NdLaCrGa6 (F-43m)

NdLaCrGa6 was derived from SmLaCrGa6 (F-43m; itself made from Sm2MnGa6 by substitution) by replacing Sm by Nd.

Method
VASP relaxed the cell in PBE, with PBE PAW potentials (Cr_pv, Ga_d, La, Nd), a 500 eV cutoff, Gaussian smearing of 0.1 eV. That geometry also served for r2SCAN (VASP). A copy was also relaxed with the machine-learned potential PET-OMat-S.

Computing times, on virtual CPUs of a shared server
Method | k-points | One run
PBE (VASP) | 6×6×6 | 3.2 min on 6 CPUs
r2SCAN (VASP) | 6×6×6 | 9.8 min on 6 CPUs
PET-OMat-S | n/a | under 1 s on 1 CPU
One run is the wall time to compute the 9-atom cell from scratch, at fixed geometry with those k-points, plus any analysis of its bands, orbitals and charges, which differs between methods.

PBE: The 4f electrons are frozen in the core as in Lu3+, so there are no 4f levels or moments; without U the 4f levels lie too near the Fermi level. r2SCAN: The 4f electrons are frozen in the core as in Lu3+, so there are no 4f levels or moments; without U the 4f levels lie too near the Fermi level. Bulk NdLaCrGa6 was computed with parallel spins. At its relaxed geometry under PBE, one antiparallel start ends about 195 meV per magnetic atom higher, and no other order was tried.

Structure
data_NdLaCrGa6
_symmetry_space_group_name_H-M 'F-43m'
_symmetry_Int_Tables_number 216
_cell_length_a 8.988
_cell_length_b 8.988
_cell_length_c 8.988
_cell_angle_alpha 90
_cell_angle_beta 90
_cell_angle_gamma 90
loop_
_atom_site_label
_atom_site_fract_x
_atom_site_fract_y
_atom_site_fract_z
Cr1 0 0 0.5
Ga1 0 0 0.2174
La1 0.25 0.25 0.25
Nd1 0.25 0.25 0.75

Properties
Property | Method and value
Formation energy (eV/atom) | PBE gives −0.490, PET-OMat-S gives −0.494
Spin moment per atom (μB) | PBE gives 0.58, r2SCAN gives 0.63
Volume per atom (Å³) | PBE gives 20.17, PET-OMat-S gives 19.95
Bulk modulus (GPa) | PET-OMat-S gives 68

It has no band gap in PBE, and the states at the Fermi level are mainly Nd f and Cr d.

Stability
At 0 K, PET-OMat-S finds no imaginary vibration in a supercell of 72 atoms.